Relaxed structures: HfO2

The amount of Cd in HfO2 was varied, by putting it in place of one Hf atom in cells of 24 and 12 atoms. In each cell the atoms and the lattice relaxed.

Cd substituting for Hf in HfO2 (P21/c), 12.5% Cd, spin-polarized, relaxed in r2SCAN:
24
Lattice="-4.2992 0.0081 -5.2419 5.1456 5.1994 0.0084 5.1711 -5.2247 0.0038" pbc="T T T"
O 1.051 3.886 -5.193
O 1.104 -1.262 -5.14
O 2.954 1.721 -4.462
O 2.919 -3.37 -4.397
Hf -0.408 -2.452 -4.203
Hf -0.469 2.82 -4.137
Hf 1.756 0.199 -3.735
Cd 6.972 0.11 -3.645
O 3.51 -0.852 -3.452
O -1.483 -0.886 -3.389
O 0.186 1.309 -2.757
O 5.293 1.383 -2.664
O 5.762 -1.433 -2.478
O 0.721 -1.32 -2.529
O 2.507 0.874 -1.825
O 7.688 0.846 -1.62
Hf -0.85 -0.23 -1.491
Hf 4.247 -0.218 -1.538
Hf 6.486 -2.854 -1.098
Hf 6.433 2.415 -1.089
O 3.04 -1.707 -0.813
O 3.033 3.468 -0.806
O 4.864 -3.899 -0.203
O 4.898 1.244 -0.092

Cd substituting for Hf in HfO2 (P21/c), 12.5% Cd, spin-polarized, relaxed in PBEsol:
24
Lattice="-4.2734 0.0049 -5.2113 5.15 5.1858 -0.0173 5.1639 -5.1997 -0.019" pbc="T T T"
O 1.067 3.875 -5.19
O 1.124 -1.252 -5.132
O 2.968 -3.381 -4.452
O 2.977 1.722 -4.438
Hf -0.383 -2.44 -4.165
Hf -0.46 2.813 -4.134
Cd 6.986 0.114 -3.678
Hf 1.764 0.211 -3.728
O -1.479 -0.914 -3.376
O 3.505 -0.855 -3.45
O 0.201 1.302 -2.752
O 5.29 1.374 -2.667
O 5.751 -1.422 -2.494
O 0.754 -1.324 -2.522
O 2.527 0.88 -1.83
O 7.739 0.904 -1.706
Hf -0.848 -0.224 -1.504
Hf 4.265 -0.217 -1.546
Hf 6.478 -2.841 -1.118
Hf 6.45 2.39 -1.11
O 3.033 -1.689 -0.813
O 3.022 3.494 -0.829
O 4.854 -3.873 -0.224
O 4.903 1.248 -0.111

Cd substituting for Hf in HfO2 (P21/c), 25% Cd, spin-polarized, relaxed in r2SCAN:
12
Lattice="5.3204 -0.0024 0.0056 -0.0024 5.2101 -0.0535 -0.8874 -0.0534 5.219" pbc="T T T"
O 0.136 3.894 -0.032
O 2.3 1.648 0.595
Hf 4.022 2.77 1.035
Cd 0.988 0.117 1.527
O 2.71 4.079 1.933
O 4.576 1.316 2.518
O -0.253 3.795 2.669
O 1.829 1.012 3.525
Hf 3.545 4.973 3.659
Hf 0.411 2.399 4.081
O 2.132 3.633 4.49
O 4.188 1.289 5.026

Cd substituting for Hf in HfO2 (P21/c), 25% Cd, spin-polarized, relaxed in PBEsol:
12
Lattice="5.2334 -0.0107 0.0092 -0.0106 5.2071 -0.0176 -0.8692 -0.0158 5.2361" pbc="T T T"
O 0.165 3.906 0.005
O 2.13 1.819 0.757
Hf 3.943 2.755 1.057
Cd 0.976 0.123 1.56
O 2.804 4.277 1.847
O 4.493 1.327 2.546
O -0.235 3.79 2.705
O 1.729 0.901 3.573
Hf 3.475 4.97 3.717
Hf 0.425 2.39 4.128
O 2.155 3.524 4.423
O 4.063 1.304 5.05
